Relaxed structures: Mo3InTe3

Films of Mo3InTe3 with (0001) faces were cut to different thicknesses. Each has the bulk's composition, and bare surfaces. Indices refer to the conventional cell of the ordered crystal (P63/m). The in-plane lattice was held at the bulk's, and all atoms relaxed.

The (0001) surface of Mo3InTe3 (P63/m), 4.6 Å film, relaxed in PBEsol (GPAW):
14
Lattice="9.2874 0 0 -4.6437 8.0431 0 0 0 15.2816" pbc="T T F"
Te 6.33 0.967 6.365
Te 2.316 2.077 6.365
Te 5.285 4.999 6.365
Mo -0.308 1.449 6.58
Mo 3.543 7.052 6.58
Mo -3.235 7.586 6.58
In 0 5.362 6.914
In 4.644 2.681 8.367
Mo 7.878 0.457 8.702
Mo 1.101 0.992 8.702
Mo 4.952 6.594 8.702
Te -0.641 3.044 8.917
Te 2.328 5.966 8.917
Te -1.687 7.076 8.917

The (0001) surface of Mo3InTe3 (P63/m), 6.8 Å film, relaxed in PBEsol (GPAW):
21
Lattice="9.2874 0 0 -4.6437 8.0431 0 0 0 17.5632" pbc="T T F"
Te 6.167 0.536 6.422
Te 2.025 2.434 6.422
Te 5.74 5.072 6.422
Mo -0.497 1.322 6.569
Mo 3.747 6.952 6.569
Mo -3.251 7.812 6.569
In 0 5.362 6.652
Mo 7.714 0.27 8.782
Mo 1.02 1.227 8.782
In 4.644 2.681 8.782
Te -1.098 3.011 8.782
Te 2.585 5.587 8.782
Mo 5.196 6.546 8.782
Te -1.487 7.488 8.782
In 0 5.362 10.911
Mo -0.497 1.322 10.994
Mo 3.747 6.952 10.994
Mo -3.251 7.812 10.994
Te 6.167 0.536 11.141
Te 2.025 2.434 11.141
Te 5.74 5.072 11.141

The (0001) surface of Mo3InTe3 (P63/m), 9.1 Å film, relaxed in PBEsol (GPAW):
28
Lattice="9.2874 0 0 -4.6437 8.0431 0 0 0 19.8448" pbc="T T F"
Te 6.166 0.56 6.414
Te 2.045 2.424 6.414
Te 5.72 5.06 6.414
Mo -0.503 1.309 6.556
In 0 5.362 6.602
Mo 3.761 6.953 6.556
Mo -3.259 7.824 6.556
In 4.644 2.681 8.462
Mo 7.755 0.321 8.785
Mo 1.044 1.167 8.785
Te -1.015 3.051 8.799
Te 2.509 5.639 8.799
Mo 5.132 6.556 8.785
Te -1.494 7.396 8.799
Te 6.138 0.647 11.046
Te 2.135 2.404 11.046
Te 5.659 4.992 11.046
Mo -0.488 1.488 11.059
Mo 3.6 6.876 11.059
Mo -3.111 7.722 11.059
In 0 5.362 11.383
In 4.644 2.681 13.243
Mo 7.903 0.219 13.289
Mo 0.882 1.09 13.289
Mo 5.146 6.734 13.289
Te -1.076 2.983 13.43
Te 2.598 5.62 13.43
Te -1.522 7.483 13.43

The (0001) surface of Mo3InTe3 (P63/m), 11.4 Å film, relaxed in PBEsol (GPAW):
35
Lattice="9.2874 0 0 -4.6437 8.0431 0 0 0 22.1264" pbc="T T F"
Te 6.183 0.598 6.411
Te 2.07 2.389 6.411
Te 5.678 5.056 6.411
Mo -0.473 1.339 6.576
In 0 5.362 6.62
Mo 3.721 6.964 6.576
Mo -3.247 7.783 6.576
In 4.644 2.681 8.536
Mo 7.75 0.291 8.767
Mo 1.02 1.186 8.767
Te -1.054 3.038 8.791
Te 2.54 5.611 8.791
Mo 5.161 6.566 8.767
Te -1.486 7.437 8.791
Te 6.099 0.606 11.063
Mo -0.499 1.433 11.063
Te 2.119 2.458 11.063
Te 5.713 4.979 11.063
In 0 5.362 11.063
Mo 3.653 6.894 11.063
Mo -3.153 7.759 11.063
Te -1.054 3.038 13.336
Te 2.54 5.611 13.336
Te -1.486 7.437 13.336
Mo 7.75 0.291 13.359
Mo 1.02 1.186 13.359
Mo 5.161 6.566 13.359
In 4.644 2.681 13.591
Mo -0.473 1.339 15.55
In 0 5.362 15.507
Mo 3.721 6.964 15.55
Mo -3.247 7.783 15.55
Te 6.183 0.598 15.716
Te 2.07 2.389 15.716
Te 5.678 5.056 15.716
